Relaxed structures: InGa2P3

In InGa2P3, every In atom was replaced by Al or Sb. Each began in the structure of InGa2P3, and the atoms and the lattice relaxed within its symmetry.

SbGa2P3 (I-4m2), unstable to distortion according to a learned potential, relaxed in r2SCAN (VASP):
{"group": "I-4m2", "cell": {"a": 3.919, "c": 18.264}, "sites": [["Ga", "4e", 0, 0, 0.1766], ["P", "2d", 0, 0.5, 0.75], ["P", "4f", 0, 0.5, 0.1037], ["Sb", "2b", 0, 0, 0.5]]}
